Relaxed structures: TiIrRhIn

In TiIrRhIn, every In atom was replaced by Al, Cd or Pb. Each began in the structure of TiIrRhIn, and the atoms and the lattice relaxed within its symmetry.

TiIrRhIn (I-4m2), relaxed in vdW-DF3-opt2 (Quantum ESPRESSO):
{"group": "I-4m2", "cell": {"a": 4.21, "c": 7.053}, "sites": [["In", "2b", 0, 0, 0.5], ["Ir", "2c", 0, 0.5, 0.25], ["Rh", "2d", 0, 0.5, 0.75], ["Ti", "2a", 0, 0, 0]]}

TiIrRhIn (I-4m2), relaxed in HSE12 (our DFT code):
{"group": "I-4m2", "cell": {"a": 4.21, "c": 6.929}, "sites": [["In", "2b", 0, 0, 0.5], ["Ir", "2c", 0, 0.5, 0.25], ["Rh", "2d", 0, 0.5, 0.75], ["Ti", "2a", 0, 0, 0]]}

TiIrRhAl (I-4m2), relaxed in vdW-DF3-opt2 (Quantum ESPRESSO):
{"group": "I-4m2", "cell": {"a": 4.124, "c": 6.682}, "sites": [["Al", "2b", 0, 0, 0.5], ["Ir", "2c", 0, 0.5, 0.25], ["Rh", "2d", 0, 0.5, 0.75], ["Ti", "2a", 0, 0, 0]]}

TiIrRhAl (I-4m2), relaxed in r2SCAN+SOC (our DFT code):
{"group": "I-4m2", "cell": {"a": 4.122, "c": 6.652}, "sites": [["Al", "2b", 0, 0, 0.5], ["Ir", "2c", 0, 0.5, 0.25], ["Rh", "2d", 0, 0.5, 0.75], ["Ti", "2a", 0, 0, 0]]}

TiIrRhAl (I-4m2), relaxed in HSE12 (our DFT code):
{"group": "I-4m2", "cell": {"a": 4.106, "c": 6.602}, "sites": [["Al", "2b", 0, 0, 0.5], ["Ir", "2c", 0, 0.5, 0.25], ["Rh", "2d", 0, 0.5, 0.75], ["Ti", "2a", 0, 0, 0]]}

TiIrRhCd (F-43m), relaxed in vdW-DF3-opt2 (Quantum ESPRESSO):
{"group": "F-43m", "cell": {"a": 6.269}, "sites": [["Cd", "4b", 0, 0, 0.5], ["Ir", "4d", 0.25, 0.25, 0.75], ["Rh", "4c", 0.25, 0.25, 0.25], ["Ti", "4a", 0, 0, 0]]}

TiIrRhCd (F-43m), relaxed in r2SCAN+SOC (our DFT code):
{"group": "F-43m", "cell": {"a": 6.265}, "sites": [["Cd", "4b", 0, 0, 0.5], ["Ir", "4c", 0.25, 0.25, 0.25], ["Rh", "4d", 0.25, 0.25, 0.75], ["Ti", "4a", 0, 0, 0]]}

TiIrRhCd (F-43m), relaxed in HSE12 (our DFT code):
{"group": "F-43m", "cell": {"a": 6.236}, "sites": [["Cd", "4b", 0, 0, 0.5], ["Ir", "4d", 0.25, 0.25, 0.75], ["Rh", "4c", 0.25, 0.25, 0.25], ["Ti", "4a", 0, 0, 0]]}

TiIrRhPb (I-4m2), relaxed in PBEsol (our DFT code):
{"group": "I-4m2", "cell": {"a": 4.114, "c": 7.554}, "sites": [["Ir", "2c", 0, 0.5, 0.25], ["Pb", "2b", 0, 0, 0.5], ["Rh", "2d", 0, 0.5, 0.75], ["Ti", "2a", 0, 0, 0]]}

TiIrRhPb (I-4m2), relaxed in vdW-DF3-opt2 (Quantum ESPRESSO):
{"group": "I-4m2", "cell": {"a": 4.147, "c": 7.6}, "sites": [["Ir", "2c", 0, 0.5, 0.25], ["Pb", "2b", 0, 0, 0.5], ["Rh", "2d", 0, 0.5, 0.75], ["Ti", "2a", 0, 0, 0]]}

TiIrRhPb (I-4m2), relaxed in LDA (GPAW):
{"group": "I-4m2", "cell": {"a": 4.081, "c": 7.503}, "sites": [["Ir", "2c", 0, 0.5, 0.25], ["Pb", "2b", 0, 0, 0.5], ["Rh", "2d", 0, 0.5, 0.75], ["Ti", "2a", 0, 0, 0]]}

TiIrRhPb (I-4m2), relaxed in r2SCAN+SOC (our DFT code):
{"group": "I-4m2", "cell": {"a": 4.141, "c": 7.568}, "sites": [["Ir", "2c", 0, 0.5, 0.25], ["Pb", "2b", 0, 0, 0.5], ["Rh", "2d", 0, 0.5, 0.75], ["Ti", "2a", 0, 0, 0]]}

TiIrRhPb (I-4m2), relaxed in HSE06 (our DFT code):
{"group": "I-4m2", "cell": {"a": 4.143, "c": 7.473}, "sites": [["Ir", "2c", 0, 0.5, 0.25], ["Pb", "2b", 0, 0, 0.5], ["Rh", "2d", 0, 0.5, 0.75], ["Ti", "2a", 0, 0, 0]]}

TiIrRhPb (I-4m2), relaxed in HSE12 (our DFT code):
{"group": "I-4m2", "cell": {"a": 4.14, "c": 7.441}, "sites": [["Ir", "2c", 0, 0.5, 0.25], ["Pb", "2b", 0, 0, 0.5], ["Rh", "2d", 0, 0.5, 0.75], ["Ti", "2a", 0, 0, 0]]}

TiIrRhCd (I-4m2), held on the lattice of TiIrRhIn, relaxed in r2SCAN (our DFT code):
{"group": "I-4m2", "cell": {"a": 4.22, "c": 7.001}, "sites": [["Cd", "2b", 0, 0, 0.5], ["Ir", "2c", 0, 0.5, 0.25], ["Rh", "2d", 0, 0.5, 0.75], ["Ti", "2a", 0, 0, 0]]}

TiIrRhCd (I-4m2), held on the lattice of TiIrRhIn, relaxed in PBEsol (our DFT code):
{"group": "I-4m2", "cell": {"a": 4.181, "c": 7.018}, "sites": [["Cd", "2b", 0, 0, 0.5], ["Ir", "2c", 0, 0.5, 0.25], ["Rh", "2d", 0, 0.5, 0.75], ["Ti", "2a", 0, 0, 0]]}

TiIrRhCd (I-4m2), held on the lattice of TiIrRhIn, relaxed in vdW-DF3-opt2 (Quantum ESPRESSO):
{"group": "I-4m2", "cell": {"a": 4.21, "c": 7.053}, "sites": [["Cd", "2b", 0, 0, 0.5], ["Ir", "2c", 0, 0.5, 0.25], ["Rh", "2d", 0, 0.5, 0.75], ["Ti", "2a", 0, 0, 0]]}

TiIrRhCd (I-4m2), held on the lattice of TiIrRhIn, relaxed in r2SCAN+SOC (our DFT code):
{"group": "I-4m2", "cell": {"a": 4.216, "c": 7.012}, "sites": [["Cd", "2b", 0, 0, 0.5], ["Ir", "2c", 0, 0.5, 0.25], ["Rh", "2d", 0, 0.5, 0.75], ["Ti", "2a", 0, 0, 0]]}

TiIrRhCd (I-4m2), held on the lattice of TiIrRhIn, relaxed in HSE06 (our DFT code):
{"group": "I-4m2", "cell": {"a": 4.213, "c": 6.955}, "sites": [["Cd", "2b", 0, 0, 0.5], ["Ir", "2c", 0, 0.5, 0.25], ["Rh", "2d", 0, 0.5, 0.75], ["Ti", "2a", 0, 0, 0]]}

TiIrRhCd (I-4m2), held on the lattice of TiIrRhIn, relaxed in HSE12 (our DFT code):
{"group": "I-4m2", "cell": {"a": 4.211, "c": 6.929}, "sites": [["Cd", "2b", 0, 0, 0.5], ["Ir", "2c", 0, 0.5, 0.25], ["Rh", "2d", 0, 0.5, 0.75], ["Ti", "2a", 0, 0, 0]]}
